Relaxed structures from a DFT study of Al on Si's site in ZrSiO4 (I41/amd)

They can include metastable forms and reference structures, such as a clean host or a free molecule. Learned potentials proposed many of the starting structures, and made any amorphous part.

A periodic cell (AlO64Si15Zr16, net moment 1 μB), relaxed in HSE06:
96
Lattice="6.6226 -6.6226 5.988 6.6226 6.6226 5.988 -6.6226 -6.6226 5.988" pbc="T T T"
O -1.217 -1.645 2.663
O 1.217 -1.644 2.663
Si 0 -1.655 3.735
Zr 3.322 1.655 3.772
O 3.314 -2.873 4.166
O 3.317 -0.44 4.168
O 0.001 -2.872 4.809
O 0 -0.439 4.816
Zr 0 -4.968 5.24
Si 3.311 -1.657 5.239
O -4.528 -4.968 5.664
O -2.095 -4.967 5.67
O 2.096 -4.968 5.67
O 4.529 -4.967 5.664
O 2.106 1.655 5.705
O 4.535 1.655 5.672
O 2.096 -1.653 6.313
O 4.527 -1.652 6.312
Si -3.312 -4.967 6.745
Si 3.312 -4.968 6.745
Zr 0.001 -1.662 6.727
Zr 6.623 -1.645 6.708
Zr 6.623 4.955 6.708
Si 3.327 1.655 6.758
O 6.623 -6.229 7.057
O 6.624 -3.706 7.057
O 0 -6.182 7.151
O 0 -3.753 7.151
O 6.623 0.442 7.16
O 6.623 2.868 7.16
O -3.322 -6.184 7.816
O 3.323 -6.184 7.816
O -3.323 -3.75 7.816
O 3.323 -3.75 7.816
O 3.331 0.436 7.83
O 3.331 2.874 7.83
Zr -3.315 -8.274 8.234
Zr 3.316 -8.275 8.233
Si 0 -4.967 8.231
Al 6.624 -4.968 8.234
Zr 3.316 -1.66 8.234
Si 6.623 1.655 8.236
O -1.218 -8.26 8.638
O 1.219 -8.26 8.638
O -1.218 -1.676 8.638
O 1.219 -1.676 8.638
O 5.406 -1.668 8.651
O 7.84 -1.667 8.651
O -1.213 -4.967 9.307
O 1.213 -4.967 9.308
O 5.409 1.655 9.317
O 7.837 1.655 9.317
O 5.361 -4.967 9.41
O 7.885 -4.968 9.412
Si 0 -8.264 9.71
Si 0 -1.672 9.71
Si 6.623 -1.657 9.723
Zr 3.318 1.655 9.74
Zr 9.928 1.655 9.741
Zr 3.3 -4.967 9.759
O 3.309 -9.495 10.154
O 3.307 -7.063 10.156
O 3.307 -2.871 10.155
O 9.939 -2.871 10.155
O 3.309 -0.44 10.154
O 9.937 -0.44 10.154
O 0 -9.485 10.764
O 0 -7.056 10.795
O 0 -2.88 10.796
O 6.623 -2.873 10.804
O 0 -0.45 10.764
O 6.623 -0.44 10.798
Zr 0.001 -11.591 11.208
Si 3.313 -8.28 11.228
Zr 0 -4.968 11.228
Zr 6.623 -4.967 11.247
Si 3.313 -1.655 11.228
Si 9.933 -1.655 11.228
O 2.088 -4.968 11.66
O 4.517 -4.967 11.692
O 2.096 -8.274 12.3
O 4.528 -8.276 12.302
O 2.097 -1.661 12.3
O 4.527 -1.659 12.302
O 8.718 -1.658 12.302
O 11.15 -1.661 12.3
Si 3.296 -4.968 12.746
Zr 6.623 -1.65 12.716
O 6.623 -6.189 13.153
O 6.623 -3.745 13.153
O 3.292 -6.186 13.818
O 3.292 -3.749 13.817
Zr 3.307 -8.283 14.222
Si 6.623 -4.967 14.222
O 5.401 -4.967 15.291
O 7.845 -4.967 15.291

A periodic cell (AlO64Si15Zr16, charge +1), relaxed in DD-RSH-CAM:
96
Lattice="6.6226 -6.6226 5.988 6.6226 6.6226 5.988 -6.6226 -6.6226 5.988" pbc="T T T"
O -1.237 -1.767 2.714
O 1.174 -1.625 2.66
Si -0.013 -1.657 3.769
Zr 3.372 1.655 3.805
O 3.297 -2.86 4.135
O 3.305 -0.445 4.182
O 0.026 -2.868 4.841
O 0.008 -0.449 4.851
Zr 0.015 -4.956 5.239
Si 3.302 -1.666 5.238
O 4.519 -4.96 5.626
O 2.1 -4.942 5.637
O -4.588 -5.044 5.738
O -2.132 -4.967 5.661
O 4.576 1.659 5.697
O 2.166 1.635 5.772
O 2.108 -1.671 6.341
O 4.523 -1.664 6.294
Si 3.312 -4.981 6.708
Zr 6.622 -1.599 6.673
Si -3.327 -4.977 6.754
Zr 0.008 -1.654 6.771
Si 3.394 1.641 6.8
Zr 6.573 4.896 6.803
O 6.706 -3.641 6.943
O -0.006 -6.151 7.133
O 0.001 -3.737 7.165
O 6.644 0.471 7.151
O 6.636 2.866 7.167
O 6.124 -6.122 7.642
O -3.324 -6.175 7.84
O 3.203 -6.205 7.763
O -3.345 -3.756 7.815
O 3.344 -3.794 7.817
O 3.383 0.432 7.863
O 3.367 2.85 7.861
Zr -3.322 -8.28 8.222
Zr 3.289 -8.302 8.231
Si -0.003 -4.953 8.219
Al 6.92 -4.673 8.232
Zr 3.311 -1.668 8.242
Si 6.637 1.652 8.246
O -1.222 -8.208 8.602
O 1.196 -8.223 8.604
O 5.415 -1.67 8.626
O 7.835 -1.691 8.65
O -1.198 -1.594 8.693
O 1.205 -1.608 8.711
O 5.47 -5.467 8.826
O 1.213 -4.955 9.297
O -1.183 -4.947 9.313
O 5.44 1.649 9.332
O 7.853 1.656 9.299
O 7.951 -4.883 9.523
Si -0.013 -8.196 9.665
Zr 3.244 -5.017 9.661
Si 6.614 -1.673 9.711
Zr 9.935 1.661 9.696
Si -0.004 -1.582 9.796
Zr 3.333 1.637 9.758
O 3.312 -7.092 10.123
O 3.305 -2.89 10.136
O 9.923 -0.438 10.148
O 3.264 -9.51 10.183
O 9.983 -2.861 10.156
O 3.303 -0.467 10.163
O -0.018 -9.424 10.692
O 6.548 -2.931 10.731
O 0.005 -7.014 10.769
O -0.009 -2.827 10.841
O 6.624 -0.476 10.802
O -0.019 -0.395 10.932
Zr -0.027 -11.448 11.134
Si 3.315 -8.283 11.23
Zr 0.026 -4.94 11.225
Si 3.283 -1.684 11.227
Si 9.93 -1.653 11.223
Zr 6.765 -4.995 11.318
O 4.573 -4.987 11.52
O 2.141 -4.978 11.611
O 4.53 -8.29 12.305
O 2.107 -8.23 12.298
O 2.078 -1.663 12.318
O 4.501 -1.665 12.29
O 8.703 -1.703 12.271
O 11.122 -1.656 12.329
Si 3.386 -4.972 12.657
Zr 6.606 -1.634 12.693
O 6.655 -3.745 13.133
O 6.664 -6.158 13.167
O 3.36 -3.764 13.742
O 3.374 -6.166 13.76
Zr 3.321 -8.27 14.222
Si 6.654 -4.937 14.22
O 5.432 -4.926 15.273
O 7.846 -4.936 15.309

A periodic cell (AlO64Si15Zr16, net moment 1 μB), relaxed in DD-RSH-CAM:
96
Lattice="6.6226 -6.6226 5.988 6.6226 6.6226 5.988 -6.6226 -6.6226 5.988" pbc="T T T"
O -1.209 -1.637 2.666
O 1.209 -1.637 2.666
Si 0 -1.662 3.738
Zr 3.287 1.655 3.777
O 3.315 -2.866 4.167
O 3.331 -0.45 4.168
O 0 -2.876 4.809
O 0 -0.467 4.828
Zr 0 -4.976 5.248
Si 3.322 -1.657 5.239
O -2.12 -4.969 5.662
O 2.121 -4.969 5.662
O -4.55 -4.928 5.68
O 4.551 -4.928 5.681
O 2.115 1.66 5.715
O 4.536 1.661 5.673
O 2.117 -1.657 6.314
O 4.536 -1.655 6.312
Si -3.325 -4.962 6.745
Si 3.326 -4.962 6.745
Zr 0 -1.663 6.713
Zr 6.623 -1.523 6.706
Zr 6.623 4.977 6.7
Si 3.335 1.659 6.759
O 6.623 -6.235 7.001
O 0 -3.77 7.14
O 0 -6.18 7.15
O 6.623 -3.721 7.157
O 6.623 0.483 7.161
O 6.623 2.885 7.16
O -3.327 -6.176 7.809
O 3.328 -6.176 7.809
O -3.339 -3.752 7.814
O 3.339 -3.752 7.814
O 3.344 0.446 7.829
O 3.336 2.867 7.834
Zr -3.312 -8.268 8.236
Zr 3.313 -8.268 8.236
Si 0 -4.972 8.229
Zr 3.312 -1.659 8.236
Si 6.623 1.694 8.242
Al 6.623 -5.142 8.302
O -1.211 -1.689 8.622
O 1.212 -1.689 8.622
O 5.421 -1.655 8.637
O 7.825 -1.655 8.637
O -1.208 -8.28 8.653
O 1.209 -8.28 8.653
O -1.208 -4.961 9.301
O 1.208 -4.961 9.302
O 5.417 1.667 9.317
O 7.829 1.666 9.317
O 5.358 -5 9.427
O 7.888 -5 9.427
Si 0 -8.289 9.727
Si 0 -1.689 9.684
Si 6.623 -1.659 9.724
Zr 3.321 1.664 9.733
Zr 9.925 1.664 9.733
Zr 3.336 -4.967 9.766
O 3.309 -9.489 10.155
O 3.293 -7.073 10.156
O 3.314 -2.853 10.151
O 9.932 -2.853 10.151
O 3.302 -0.438 10.158
O 9.944 -0.438 10.158
O 0 -0.466 10.721
O 0 -9.484 10.811
O 0 -7.057 10.795
O 0 -2.872 10.784
O 6.623 -2.855 10.81
O 6.623 -0.443 10.793
Zr 0 -11.659 11.157
Si 3.302 -8.28 11.227
Zr 6.623 -4.967 11.231
Zr 0 -4.937 11.201
Si 3.313 -1.65 11.229
Si 9.933 -1.65 11.229
O 2.087 -4.962 11.661
O 4.508 -4.963 11.703
O 2.087 -8.278 12.3
O 4.507 -8.28 12.302
O 2.103 -1.662 12.297
O 4.52 -1.651 12.306
O 8.726 -1.651 12.306
O 11.143 -1.662 12.297
Si 3.289 -4.964 12.747
Zr 6.623 -1.659 12.722
O 6.623 -6.189 13.144
O 6.623 -3.758 13.149
O 3.279 -6.176 13.817
O 3.287 -3.755 13.822
Zr 3.312 -8.282 14.224
Si 6.623 -4.976 14.206
O 5.411 -4.981 15.282
O 7.835 -4.982 15.282

A periodic cell (AlO64Si15Zr16, charge -1), relaxed in DD-RSH-CAM:
96
Lattice="6.6226 -6.6226 5.988 6.6226 6.6226 5.988 -6.6226 -6.6226 5.988" pbc="T T T"
O -1.211 -1.644 2.669
O 1.212 -1.644 2.669
Si 0 -1.657 3.738
Zr 3.274 1.655 3.775
O 3.31 -2.864 4.166
O 3.315 -0.452 4.166
O 0 -2.871 4.811
O 0 -0.465 4.831
Zr 0.001 -4.968 5.24
Si 3.311 -1.657 5.239
O -4.502 -4.968 5.649
O 4.503 -4.967 5.649
O -2.097 -4.967 5.669
O 2.097 -4.968 5.669
O 2.11 1.655 5.714
O 4.527 1.655 5.674
O 2.104 -1.658 6.313
O 4.516 -1.653 6.314
Si -3.31 -4.968 6.741
Si 3.311 -4.968 6.741
Zr 0.001 -1.654 6.731
Zr 6.623 -1.694 6.706
Zr 6.623 5.004 6.705
Si 3.328 1.655 6.759
O 6.623 -6.224 7.043
O 6.624 -3.71 7.043
O 0 -6.174 7.153
O 0 -3.761 7.152
O 6.623 0.445 7.162
O 6.623 2.865 7.162
O -3.323 -6.179 7.81
O 3.324 -6.179 7.81
O -3.324 -3.756 7.81
O 3.323 -3.756 7.81
O 3.331 0.443 7.829
O 3.331 2.867 7.829
Zr -3.317 -8.273 8.234
Zr 3.318 -8.273 8.233
Si 0 -4.967 8.236
Al 6.623 -4.967 8.234
Zr 3.318 -1.662 8.234
Si 6.623 1.655 8.231
O -1.212 -8.26 8.638
O 1.212 -8.26 8.639
O -1.212 -1.676 8.638
O 1.212 -1.676 8.638
O 5.412 -1.668 8.658
O 7.834 -1.668 8.658
O -1.21 -4.967 9.305
O 1.211 -4.967 9.306
O 5.416 1.655 9.315
O 7.83 1.655 9.315
O 5.366 -4.967 9.425
O 7.88 -4.968 9.424
Si 0 -8.262 9.709
Si 0 -1.673 9.709
Si 6.623 -1.655 9.727
Zr 3.31 1.655 9.736
Zr 9.936 1.655 9.737
Zr 3.35 -4.967 9.762
O 3.314 -9.487 10.154
O 3.309 -7.075 10.154
O 3.308 -2.86 10.154
O 9.938 -2.86 10.154
O 3.314 -0.448 10.154
O 9.933 -0.448 10.154
O 0 -9.48 10.754
O 0 -7.064 10.794
O 0 -2.871 10.794
O 6.623 -2.847 10.819
O 0 -0.455 10.753
O 6.623 -0.442 10.799
Zr 0 -11.591 11.24
Si 3.312 -8.279 11.228
Zr 0 -4.967 11.228
Zr 6.623 -4.968 11.215
Si 3.313 -1.655 11.228
Si 9.934 -1.655 11.228
O 2.097 -4.968 11.662
O 4.513 -4.968 11.702
O 2.108 -8.275 12.302
O 4.52 -8.281 12.302
O 2.108 -1.659 12.302
O 4.52 -1.654 12.301
O 8.726 -1.654 12.301
O 11.139 -1.66 12.302
Si 3.295 -4.968 12.747
Zr 6.623 -1.658 12.719
O 6.623 -6.185 13.157
O 6.623 -3.75 13.156
O 3.292 -6.179 13.817
O 3.292 -3.756 13.817
Zr 3.305 -8.285 14.222
Si 6.623 -4.967 14.222
O 5.405 -4.967 15.287
O 7.841 -4.967 15.287

A periodic cell (AlO64Si15Zr16, net moment 1 μB), relaxed in DD-RSH-CAM:
96
Lattice="6.6226 -6.6226 5.988 6.6226 6.6226 5.988 -6.6226 -6.6226 5.988" pbc="T T T"
O -1.202 -1.66 2.65
O 1.203 -1.66 2.649
Si 0.001 -1.655 3.736
Zr 3.286 1.654 3.777
O 3.324 -2.875 4.17
O 3.31 -0.46 4.163
O 0.001 -2.871 4.805
O 0 -0.459 4.822
Zr 0.001 -4.96 5.249
Si 3.31 -1.663 5.242
O -4.553 -5.01 5.683
O -2.121 -4.964 5.661
O 2.123 -4.964 5.661
O 4.555 -5.01 5.684
O 4.536 1.649 5.674
O 2.115 1.652 5.716
O 2.104 -1.662 6.319
O 4.521 -1.651 6.31
Si -3.326 -4.973 6.744
Si 3.327 -4.973 6.745
Zr 0.001 -1.653 6.735
Zr 6.623 -1.668 6.703
Zr 6.623 4.831 6.708
Si 3.334 1.651 6.76
O 6.624 -3.696 7.002
O 0.001 -6.164 7.141
O 6.623 -6.214 7.161
O 0.001 -3.754 7.152
O 6.624 0.426 7.16
O 6.624 2.825 7.159
O -3.335 -6.182 7.815
O 3.336 -6.182 7.815
O -3.328 -3.758 7.809
O 3.33 -3.758 7.809
O 3.335 0.444 7.835
O 3.345 2.864 7.831
Zr -3.312 -8.274 8.235
Zr 3.313 -8.274 8.235
Si 0.001 -4.963 8.23
Zr 3.314 -1.667 8.236
Si 6.623 1.617 8.242
Al 6.623 -4.788 8.305
O -1.212 -8.247 8.622
O 1.213 -8.246 8.622
O -1.208 -1.655 8.653
O 1.21 -1.655 8.654
O 5.414 -1.673 8.656
O 7.833 -1.673 8.655
O -1.208 -4.973 9.302
O 1.21 -4.973 9.303
O 5.417 1.643 9.317
O 7.83 1.643 9.317
O 5.358 -4.935 9.43
O 7.889 -4.935 9.43
Si 0.001 -8.243 9.684
Si 0.001 -1.647 9.728
Si 6.623 -1.649 9.727
Zr 3.321 1.645 9.735
Zr 9.926 1.645 9.735
Zr 3.338 -4.968 9.764
O 3.301 -9.498 10.158
O 3.315 -7.083 10.151
O 3.292 -2.862 10.157
O 9.955 -2.862 10.157
O 3.311 -0.447 10.154
O 9.936 -0.447 10.154
O 0.001 -9.468 10.72
O 0.001 -7.063 10.785
O 0.001 -2.879 10.796
O 6.623 -2.845 10.816
O 0.001 -0.452 10.812
O 6.623 -0.435 10.798
Zr 0.001 -11.519 11.162
Si 3.314 -8.285 11.23
Zr 0.001 -5 11.199
Zr 6.624 -4.969 11.232
Si 3.302 -1.655 11.227
Si 9.945 -1.655 11.227
O 2.089 -4.974 11.662
O 4.509 -4.97 11.704
O 2.103 -8.273 12.298
O 4.521 -8.285 12.307
O 2.087 -1.656 12.3
O 4.507 -1.657 12.303
O 8.739 -1.657 12.303
O 11.16 -1.656 12.299
Si 3.29 -4.971 12.748
Zr 6.624 -1.646 12.7
O 6.623 -6.179 13.148
O 6.624 -3.742 13.144
O 3.29 -6.179 13.824
O 3.28 -3.758 13.819
Zr 3.31 -8.29 14.224
Si 6.624 -4.959 14.202
O 5.414 -4.951 15.281
O 7.832 -4.951 15.282
